Relaxed structures: Sn5S9Se

Sheets with different numbers of layers were taken from layered Sn5S9Se, stacked as in the bulk. Each sheet stands free in vacuum, and its atoms and in-plane lattice relaxed.

A sheet of Sn5S9Se (Cm), 1 layer, relaxed in PBE+D3(BJ) (VASP):
15
Lattice="3.6851 0 0 -1.8426 15.9084 0 0 0 16.1116" pbc="T T F"
Se 0 14.848 6.423
S 0 2.178 6.64
S 1.843 11.602 6.624
S 1.843 5.324 6.684
S 0 8.463 6.682
Sn 0 0.02 8.07
Sn 1.843 3.199 8.137
Sn 0 12.703 8.076
Sn 0 6.365 8.172
Sn 1.843 9.531 8.152
S 1.843 13.794 9.538
S 1.843 1.045 9.569
S 0 4.235 9.635
S 0 10.624 9.608
S 1.843 7.428 9.651

A sheet of Sn5S9Se (Cm), 2 layers, relaxed in PBE+D3(BJ) (VASP):
30
Lattice="3.6882 0 0 -1.8441 15.919 0 0 0 21.9431" pbc="T T F"
Se 0 14.867 6.445
S 0 2.166 6.636
S 1.844 5.314 6.632
S 0 8.485 6.641
S 1.844 11.629 6.622
Sn 0 0.024 8.098
Sn 1.844 3.201 8.119
Sn 0 6.366 8.105
Sn 1.844 9.544 8.118
Sn 0 12.721 8.086
S 1.844 1.063 9.581
S 0 4.255 9.598
S 1.844 7.421 9.588
S 0 10.625 9.587
S 1.844 13.803 9.556
Se 0 8.495 12.332
S 0 2.111 12.494
S 1.844 5.264 12.49
S 1.844 11.709 12.495
S 0 14.869 12.492
Sn 0 0.002 13.969
Sn 1.844 3.17 13.972
Sn 0 6.343 13.963
Sn 1.844 9.572 13.974
Sn 0 12.753 13.966
S 0 4.239 15.45
S 1.844 7.427 15.434
S 0 10.624 15.448
S 1.844 1.059 15.452
S 1.844 13.805 15.451
